Monoclinic Zr3TiPt4Si4 from first principles

The starting structure is that of ZrPtSi (Pnma), with 1/4 of the Zr replaced by Ti in one ordered arrangement.

Structure relaxed by r2SCAN in our DFT code. Relaxed separately: PBEsol (our DFT code) and the machine-learned potential PET-MAD-S 1.6.

Computing times, on virtual CPUs of a shared Intel Xeon (Granite Rapids) server
Method | k-points | One run
r2SCAN (our DFT code) | 5×8×4 | 2.3 min on 4 CPUs
r2SCAN (VASP) | 5×8×4 | not given
PBEsol (our DFT code) | 5×8×4 | 2.7 min on 2 CPUs
PET-MAD-S 1.6 | n/a | under 1 s on 1 CPU
One run is the wall time to compute the 12-atom cell from scratch, at fixed geometry with those k-points, plus any analysis of its bands, orbitals and charges, which differs between methods.

The density of states is a broadened average over interpolated bands, and can be 20% or more from the value at the Fermi level itself. A review of the runs doubts the density of states, as the average over energy may be far from the value at the Fermi level itself, and can even change the other way.

The crystal is monoclinic (Pm). Its primitive cell in extended XYZ format, in Å:
12
Lattice="6.5695 0 -0.0002 0 3.8825 0 -0.0218 0 7.5129" pbc="T T T"
Si 1.699 1.941 6.645
Si 5.011 1.941 4.667
Si 1.493 0 2.792
Si 4.898 0 0.936
Ti 0.161 1.941 1.329
Zr 6.393 0 6.201
Zr 3.095 0 5.081
Zr 3.428 1.941 2.406
Pt 4.233 1.941 7.042
Pt 0.943 1.941 4.24
Pt 5.612 0 3.253
Pt 2.319 0 0.486

Property | r2SCAN | PBEsol | PET-MAD-S 1.6
Formation energy (eV/atom) | −1.190 | −1.193 | −1.185
Volume per atom (Å³) | 15.97 | 15.70 | 16.00
Bulk modulus (GPa) | n/a | n/a | 171
Density of states within 0.4 eV of E_F (states/eV per atom) | 0.29 | 0.33 | n/a

It has no band gap in r2SCAN, and the states at the Fermi level are mainly Zr d, Ti d and Pt d.

At 0 K, PET-MAD-S 1.6 finds no imaginary vibration in a supercell of 48 atoms.